Relaxed structures: MgPtCu4

In MgPtCu4, one Mg atom in 4 was replaced by Ag or In. All runs used one cell of 24 atoms, in which the atoms and the lattice relaxed.

MgPtCu4 (F-43m), relaxed in TM (VASP):
{"group": "F-43m", "cell": {"a": 6.772}, "sites": [["Cu", "16e", 0.1249, 0.1249, 0.3751], ["Mg", "4a", 0, 0, 0], ["Pt", "4d", 0.25, 0.25, 0.75]]}

MgPtCu4 (F-43m), relaxed in HSE06 (our DFT code):
{"group": "F-43m", "cell": {"a": 6.86}, "sites": [["Cu", "16e", 0.1248, 0.1248, 0.3752], ["Mg", "4a", 0, 0, 0], ["Pt", "4d", 0.25, 0.25, 0.75]]}

Ag substituting for Mg in MgPtCu4 (F-43m), 1 in 4, relaxed in r2SCAN (our DFT code):
{"group": "P-43m", "cell": {"a": 6.792}, "sites": [["Ag", "1a", 0, 0, 0], ["Cu", "4e", 0.3746, 0.3746, 0.3746], ["Cu", "12i", 0.1244, 0.1244, 0.3745], ["Mg", "3c", 0, 0.5, 0.5], ["Pt", "4e", 0.255, 0.255, 0.745]]}

Ag substituting for Mg in MgPtCu4 (F-43m), 1 in 4, relaxed in PBEsol (our DFT code):
{"group": "P-43m", "cell": {"a": 6.764}, "sites": [["Ag", "1a", 0, 0, 0], ["Cu", "4e", 0.3748, 0.3748, 0.3748], ["Cu", "12i", 0.1243, 0.1243, 0.3743], ["Mg", "3c", 0, 0.5, 0.5], ["Pt", "4e", 0.254, 0.254, 0.746]]}

Ag substituting for Mg in MgPtCu4 (F-43m), 1 in 4, relaxed in r2SCAN+SOC (our DFT code):
{"group": "P-43m", "cell": {"a": 6.79}, "sites": [["Ag", "1a", 0, 0, 0], ["Cu", "4e", 0.3747, 0.3747, 0.3747], ["Cu", "12i", 0.1244, 0.1244, 0.3745], ["Mg", "3c", 0, 0.5, 0.5], ["Pt", "4e", 0.2547, 0.2547, 0.7453]]}

Ag substituting for Mg in MgPtCu4 (F-43m), 1 in 4, relaxed in HSE06 (our DFT code):
{"group": "P-43m", "cell": {"a": 6.858}, "sites": [["Ag", "1a", 0, 0, 0], ["Cu", "4e", 0.3747, 0.3747, 0.3747], ["Cu", "12i", 0.1243, 0.1243, 0.3744], ["Mg", "3c", 0, 0.5, 0.5], ["Pt", "4e", 0.2558, 0.2558, 0.7442]]}

In substituting for Mg in MgPtCu4 (F-43m), 1 in 4, relaxed in r2SCAN (our DFT code):
{"group": "P-43m", "cell": {"a": 6.813}, "sites": [["Cu", "4e", 0.3754, 0.3754, 0.3754], ["Cu", "12i", 0.1255, 0.1255, 0.3763], ["In", "1a", 0, 0, 0], ["Mg", "3c", 0, 0.5, 0.5], ["Pt", "4e", 0.2528, 0.2528, 0.7472]]}

In substituting for Mg in MgPtCu4 (F-43m), 1 in 4, relaxed in PBEsol (our DFT code):
{"group": "P-43m", "cell": {"a": 6.788}, "sites": [["Cu", "4e", 0.3755, 0.3755, 0.3755], ["Cu", "12i", 0.1255, 0.1255, 0.3763], ["In", "1a", 0, 0, 0], ["Mg", "3c", 0, 0.5, 0.5], ["Pt", "4e", 0.2523, 0.2523, 0.7477]]}

In substituting for Mg in MgPtCu4 (F-43m), 1 in 4, relaxed in r2SCAN+SOC (our DFT code):
{"group": "P-43m", "cell": {"a": 6.81}, "sites": [["Cu", "4e", 0.3754, 0.3754, 0.3754], ["Cu", "12i", 0.1255, 0.1255, 0.3763], ["In", "1a", 0, 0, 0], ["Mg", "3c", 0, 0.5, 0.5], ["Pt", "4e", 0.2528, 0.2528, 0.7472]]}

In substituting for Mg in MgPtCu4 (F-43m), 1 in 4, relaxed in HSE06 (our DFT code):
{"group": "P-43m", "cell": {"a": 6.874}, "sites": [["Cu", "4e", 0.3755, 0.3755, 0.3755], ["Cu", "12i", 0.1254, 0.1254, 0.3763], ["In", "1a", 0, 0, 0], ["Mg", "3c", 0, 0.5, 0.5], ["Pt", "4e", 0.252, 0.252, 0.748]]}
